Relaxed structures: Ti2MoCo

In Ti2MoCo, one Ti atom in 16 was replaced by Sc, V or Hf. All runs used one cell of 32 atoms, in which the atoms and the lattice relaxed.

Ti2MoCo (Fm-3m), relaxed in r2SCAN+SOC:
{"group": "Fm-3m", "cell": {"a": 6.094}, "sites": [["Co", "4b", 0, 0, 0.5], ["Mo", "4a", 0, 0, 0], ["Ti", "8c", 0.25, 0.25, 0.25]]}

Ti2MoCo (Fm-3m), relaxed in HSE06:
{"group": "Fm-3m", "cell": {"a": 6.08}, "sites": [["Co", "4b", 0, 0, 0.5], ["Mo", "4a", 0, 0, 0], ["Ti", "8c", 0.25, 0.25, 0.25]]}

Sc substituting for Ti in Ti2MoCo (Fm-3m), 1 in 16, relaxed in r2SCAN:
{"group": "F-43m", "cell": {"a": 12.227}, "sites": [["Co", "16e", 0.1241, 0.1241, 0.3759], ["Co", "16e", 0.1272, 0.1272, 0.8728], ["Mo", "16e", 0.1249, 0.1249, 0.6249], ["Mo", "16e", 0.1275, 0.1275, 0.1275], ["Sc", "4a", 0, 0, 0], ["Ti", "4b", 0, 0, 0.5], ["Ti", "4c", 0.25, 0.25, 0.25], ["Ti", "4d", 0.25, 0.25, 0.75], ["Ti", "24f", 0, 0, 0.2513], ["Ti", "24g", 0, 0.25, 0.25]]}

Sc substituting for Ti in Ti2MoCo (Fm-3m), 1 in 16, relaxed in PBEsol:
{"group": "F-43m", "cell": {"a": 12.132}, "sites": [["Co", "16e", 0.1243, 0.1243, 0.3757], ["Co", "16e", 0.1271, 0.1271, 0.8729], ["Mo", "16e", 0.1249, 0.1249, 0.6249], ["Mo", "16e", 0.1273, 0.1273, 0.1273], ["Sc", "4a", 0, 0, 0], ["Ti", "4b", 0, 0, 0.5], ["Ti", "4c", 0.25, 0.25, 0.25], ["Ti", "4d", 0.25, 0.25, 0.75], ["Ti", "24f", 0, 0, 0.2512], ["Ti", "24g", 0.0002, 0.25, 0.25]]}

Sc substituting for Ti in Ti2MoCo (Fm-3m), 1 in 16, relaxed in r2SCAN+SOC:
{"group": "F-43m", "cell": {"a": 12.226}, "sites": [["Co", "16e", 0.1241, 0.1241, 0.3759], ["Co", "16e", 0.1272, 0.1272, 0.8728], ["Mo", "16e", 0.1249, 0.1249, 0.6249], ["Mo", "16e", 0.1275, 0.1275, 0.1275], ["Sc", "4a", 0, 0, 0], ["Ti", "4b", 0, 0, 0.5], ["Ti", "4c", 0.25, 0.25, 0.25], ["Ti", "4d", 0.25, 0.25, 0.75], ["Ti", "24f", 0, 0, 0.2513], ["Ti", "24g", 0, 0.25, 0.25]]}

Sc substituting for Ti in Ti2MoCo (Fm-3m), 1 in 16, relaxed in HSE06:
{"group": "F-43m", "cell": {"a": 12.197}, "sites": [["Co", "16e", 0.124, 0.124, 0.376], ["Co", "16e", 0.1272, 0.1272, 0.8728], ["Mo", "16e", 0.1248, 0.1248, 0.6248], ["Mo", "16e", 0.1277, 0.1277, 0.1277], ["Sc", "4a", 0, 0, 0], ["Ti", "4b", 0, 0, 0.5], ["Ti", "4c", 0.25, 0.25, 0.25], ["Ti", "4d", 0.25, 0.25, 0.75], ["Ti", "24f", 0, 0, 0.2515], ["Ti", "24g", 0, 0.25, 0.75]]}

V substituting for Ti in Ti2MoCo (Fm-3m), 1 in 16, relaxed in r2SCAN:
{"group": "F-43m", "cell": {"a": 12.164}, "sites": [["Co", "16e", 0.1242, 0.1242, 0.8758], ["Co", "16e", 0.126, 0.126, 0.374], ["Mo", "16e", 0.1225, 0.1225, 0.1225], ["Mo", "16e", 0.1249, 0.1249, 0.6249], ["Ti", "4b", 0, 0, 0.5], ["Ti", "4c", 0.25, 0.25, 0.25], ["Ti", "4d", 0.25, 0.25, 0.75], ["Ti", "24f", 0, 0, 0.2494], ["Ti", "24g", 0.0002, 0.25, 0.75], ["V", "4a", 0, 0, 0]]}

V substituting for Ti in Ti2MoCo (Fm-3m), 1 in 16, relaxed in PBEsol:
{"group": "F-43m", "cell": {"a": 12.072}, "sites": [["Co", "16e", 0.1243, 0.1243, 0.8757], ["Co", "16e", 0.1259, 0.1259, 0.3741], ["Mo", "16e", 0.1228, 0.1228, 0.1228], ["Mo", "16e", 0.1249, 0.1249, 0.6249], ["Ti", "4b", 0, 0, 0.5], ["Ti", "4c", 0.25, 0.25, 0.25], ["Ti", "4d", 0.25, 0.25, 0.75], ["Ti", "24f", 0, 0, 0.2493], ["Ti", "24g", 0.0002, 0.25, 0.75], ["V", "4a", 0, 0, 0]]}

V substituting for Ti in Ti2MoCo (Fm-3m), 1 in 16, relaxed in r2SCAN+SOC:
{"group": "F-43m", "cell": {"a": 12.164}, "sites": [["Co", "16e", 0.1242, 0.1242, 0.8758], ["Co", "16e", 0.1261, 0.1261, 0.3739], ["Mo", "16e", 0.1225, 0.1225, 0.1225], ["Mo", "16e", 0.1248, 0.1248, 0.6248], ["Ti", "4b", 0, 0, 0.5], ["Ti", "4c", 0.25, 0.25, 0.25], ["Ti", "4d", 0.25, 0.25, 0.75], ["Ti", "24f", 0, 0, 0.2493], ["Ti", "24g", 0.0002, 0.25, 0.75], ["V", "4a", 0, 0, 0]]}

V substituting for Ti in Ti2MoCo (Fm-3m), 1 in 16, relaxed in HSE06:
{"group": "F-43m", "cell": {"a": 12.135}, "sites": [["Co", "16e", 0.1242, 0.1242, 0.8758], ["Co", "16e", 0.126, 0.126, 0.374], ["Mo", "16e", 0.1223, 0.1223, 0.1223], ["Mo", "16e", 0.1249, 0.1249, 0.6249], ["Ti", "4b", 0, 0, 0.5], ["Ti", "4c", 0.25, 0.25, 0.25], ["Ti", "4d", 0.25, 0.25, 0.75], ["Ti", "24f", 0, 0, 0.2496], ["Ti", "24g", 0.0002, 0.25, 0.75], ["V", "4a", 0, 0, 0]]}

Hf substituting for Ti in Ti2MoCo (Fm-3m), 1 in 16, relaxed in r2SCAN:
{"group": "F-43m", "cell": {"a": 12.235}, "sites": [["Co", "16e", 0.1244, 0.1244, 0.3756], ["Co", "16e", 0.1266, 0.1266, 0.8734], ["Hf", "4a", 0, 0, 0], ["Mo", "16e", 0.1251, 0.1251, 0.6251], ["Mo", "16e", 0.1272, 0.1272, 0.1272], ["Ti", "4b", 0, 0, 0.5], ["Ti", "4c", 0.25, 0.25, 0.25], ["Ti", "4d", 0.25, 0.25, 0.75], ["Ti", "24f", 0, 0, 0.2523], ["Ti", "24g", 0.0004, 0.25, 0.75]]}

Hf substituting for Ti in Ti2MoCo (Fm-3m), 1 in 16, relaxed in PBEsol:
{"group": "F-43m", "cell": {"a": 12.143}, "sites": [["Co", "16e", 0.1245, 0.1245, 0.3755], ["Co", "16e", 0.1266, 0.1266, 0.8734], ["Hf", "4a", 0, 0, 0], ["Mo", "16e", 0.125, 0.125, 0.625], ["Mo", "16e", 0.1272, 0.1272, 0.1272], ["Ti", "4b", 0, 0, 0.5], ["Ti", "4c", 0.25, 0.25, 0.25], ["Ti", "4d", 0.25, 0.25, 0.75], ["Ti", "24f", 0, 0, 0.2523], ["Ti", "24g", 0.0003, 0.25, 0.75]]}

Hf substituting for Ti in Ti2MoCo (Fm-3m), 1 in 16, relaxed in r2SCAN+SOC:
{"group": "F-43m", "cell": {"a": 12.234}, "sites": [["Co", "16e", 0.1244, 0.1244, 0.3756], ["Co", "16e", 0.1265, 0.1265, 0.8735], ["Hf", "4a", 0, 0, 0], ["Mo", "16e", 0.1251, 0.1251, 0.6251], ["Mo", "16e", 0.1272, 0.1272, 0.1272], ["Ti", "4b", 0, 0, 0.5], ["Ti", "4c", 0.25, 0.25, 0.25], ["Ti", "4d", 0.25, 0.25, 0.75], ["Ti", "24f", 0, 0, 0.2523], ["Ti", "24g", 0.0004, 0.25, 0.75]]}

Hf substituting for Ti in Ti2MoCo (Fm-3m), 1 in 16, relaxed in HSE06:
{"group": "F-43m", "cell": {"a": 12.209}, "sites": [["Co", "16e", 0.1243, 0.1243, 0.3757], ["Co", "16e", 0.1267, 0.1267, 0.8733], ["Hf", "4a", 0, 0, 0], ["Mo", "16e", 0.125, 0.125, 0.625], ["Mo", "16e", 0.1271, 0.1271, 0.1271], ["Ti", "4b", 0, 0, 0.5], ["Ti", "4c", 0.25, 0.25, 0.25], ["Ti", "4d", 0.25, 0.25, 0.75], ["Ti", "24f", 0, 0, 0.2526], ["Ti", "24g", 0.0004, 0.25, 0.75]]}
